Ba4Cu4P2SbAs (Imm2)

This crystal was built from Ca2Cu2PAs (P-6m2) by replacing Ca by Ba, then replacing 50% of the As by Sb in an ordered pattern.

Structure relaxed by PBEsol in the program GPAW. Also run on that structure: r2SCAN (VASP). Relaxed separately: the machine-learned potential PET-MAD-S 1.6.

Computing times, on virtual CPUs of a shared Intel Xeon server
Method | k-points | One run
PBEsol (GPAW) | 8×8×8 | 12 min on 8 CPUs
r2SCAN (VASP) | 8×8×8 | not given
OFR2 (VASP) | 8×8×8 | not given
PET-MAD-S 1.6 | n/a | under 1 s on 1 CPU
One run is the wall time to compute the 12-atom cell from scratch, at fixed geometry with those k-points, plus any analysis of its bands, orbitals and charges, which differs between methods.

The formation energy's elemental references include orthorhombic P. The density of states is a broadened average over interpolated bands, and can be 20% or more from the value at the Fermi level itself.

data_Ba4Cu4P2SbAs
_symmetry_space_group_name_H-M 'Imm2'
_symmetry_Int_Tables_number 44
_cell_length_a 4.275
_cell_length_b 18.536
_cell_length_c 7.435
_cell_angle_alpha 90
_cell_angle_beta 90
_cell_angle_gamma 90
loop_
_atom_site_label
_atom_site_fract_x
_atom_site_fract_y
_atom_site_fract_z
P1 0 0.2514 0.6674
Ba1 0 0.3689 0.0056
Ba2 0 0.1295 0.9954
Cu1 0 0.2489 0.3337
Cu2 0 0 0.6791
Cu3 0.5 0 0.1509
Sb1 0 0 0.3347
As1 0 0.5 0.3311

At 0 K, PET-MAD-S 1.6 finds no imaginary vibration in a supercell of 24 atoms.

Property | Method and value
Formation energy (eV/atom) | PBEsol gives −0.726, PET-MAD-S 1.6 gives −0.874
Volume per atom (Å³) | PBEsol gives 24.55, PET-MAD-S 1.6 gives 25.27
Bulk modulus (GPa) | PET-MAD-S 1.6 gives 55
Density of states within 0.4 eV of E_F (states/eV per atom) | PBEsol gives 0.26, r2SCAN gives 0.20

It has no band gap in PBEsol.